Computed properties of Al2NiCu (Fm-3m)

This crystal was built from Co2NiCu (I4/mmm; itself made from Co3Cu by substitution) by replacing Co by Al.

Method
The geometry is from PBE (VASP, 500 eV cutoff) under symmetry constraints. Values from the machine-learned potential MACE-MPA-0 follow a separate relaxation.

Computing times, on virtual CPUs of a shared server
Method | k-points | One run
PBE (VASP) | 14×14×14 | 61 s on 1 CPU
MACE-MPA-0 | n/a | under 1 s on 1 CPU
One run is the wall time to compute the 4-atom cell from scratch, at fixed geometry with those k-points, plus any analysis of its bands, orbitals and charges, which differs between methods.

The cell's proportions changed by 50% as it relaxed. The properties listed below are for a state with no moment on Ni. The plasma energy is the unscreened one, from the bands' slopes on the Fermi surface, which was sampled on a fine grid of its own, and not on the k-mesh. It is not the plasmon's energy, which is shifted by transitions between bands. Among metals that have been measured, Drude fits to optical data mostly come within 10% of such values for simple and noble metals. They are up to about 40% lower for transition metals and their compounds, and lower still for strongly correlated ones. The product ρλ of resistivity and mean free path follows from the Fermi surface alone, which was sampled on a fine grid of its own, and not on the k-mesh. It assumes one mean free path λ for all electrons, and gives neither ρ nor λ by itself. The smaller it is, the less resistivity a thin film's or wire's surfaces add. As a guide to real films it is rough: among metals that have been measured, fits to resistivity against thickness match it for some, and are larger for most, at times tenfold.

Structure
data_Al2NiCu
_symmetry_space_group_name_H-M 'Fm-3m'
_symmetry_Int_Tables_number 225
_cell_length_a 5.871
_cell_length_b 5.871
_cell_length_c 5.871
_cell_angle_alpha 90
_cell_angle_beta 90
_cell_angle_gamma 90
loop_
_atom_site_label
_atom_site_fract_x
_atom_site_fract_y
_atom_site_fract_z
Al1 0.25 0.25 0.25
Ni1 0 0 0.5
Cu1 0 0 0

Properties
Property | PBE | MACE-MPA-0
Formation energy (eV/atom) | −0.443 | −0.430
Volume per atom (Å³) | 12.65 | 12.45
Drude plasma energy (mean over directions), in eV | 7.12 | n/a
Resistivity times mean free path, ρλ (mean over directions), in 10⁻¹⁶ Ω m² | 9.90 | n/a

It has no band gap in PBE. The force field EAM disagrees on the volume per atom, giving 13.66 Å³.

Stability
At 0 K, PBE finds no imaginary vibration at the zone centre.